Relaxed structures: Hf2ZrSnO8

In Hf2ZrSnO8, every O atom was replaced by S or Se. Each began in the structure of Hf2ZrSnO8, and the atoms and the lattice relaxed within its symmetry.

Hf2ZrSnO8 (I-42m), unstable to distortion according to a learned potential, relaxed in r2SCAN:
{"group": "I-42m", "cell": {"a": 5.073, "c": 10.517}, "sites": [["Hf", "4d", 0, 0.5, 0.25], ["O", "8i", 0.2215, 0.2215, 0.1564], ["O", "8i", 0.2364, 0.2364, 0.4034], ["Sn", "2b", 0, 0, 0.5], ["Zr", "2a", 0, 0, 0]]}

Hf2ZrSnO8 (I-42m), unstable to distortion according to a learned potential, relaxed in PBE:
{"group": "I-42m", "cell": {"a": 5.113, "c": 10.636}, "sites": [["Hf", "4d", 0, 0.5, 0.25], ["O", "8i", 0.2208, 0.2208, 0.1574], ["O", "8i", 0.2377, 0.2377, 0.4042], ["Sn", "2b", 0, 0, 0.5], ["Zr", "2a", 0, 0, 0]]}

Hf2ZrSnS8 (I-42m), unstable to distortion according to a learned potential, relaxed in PBE:
{"group": "I-42m", "cell": {"a": 6.213, "c": 13.068}, "sites": [["Hf", "4d", 0, 0.5, 0.25], ["S", "8i", 0.1991, 0.1991, 0.1602], ["S", "8i", 0.2345, 0.2345, 0.4001], ["Sn", "2b", 0, 0, 0.5], ["Zr", "2a", 0, 0, 0]]}

Hf2ZrSnSe8 (I-42m), unstable to distortion according to a learned potential, relaxed in r2SCAN:
{"group": "I-42m", "cell": {"a": 6.507, "c": 13.737}, "sites": [["Hf", "4d", 0, 0.5, 0.25], ["Se", "8i", 0.1985, 0.1985, 0.1613], ["Se", "8i", 0.2344, 0.2344, 0.4006], ["Sn", "2b", 0, 0, 0.5], ["Zr", "2a", 0, 0, 0]]}

Hf2ZrSnSe8 (I-42m), unstable to distortion according to a learned potential, relaxed in PBE:
{"group": "I-42m", "cell": {"a": 6.544, "c": 13.75}, "sites": [["Hf", "4d", 0, 0.5, 0.25], ["Se", "8i", 0.1996, 0.1996, 0.1598], ["Se", "8i", 0.2364, 0.2364, 0.3984], ["Sn", "2b", 0, 0, 0.5], ["Zr", "2a", 0, 0, 0]]}
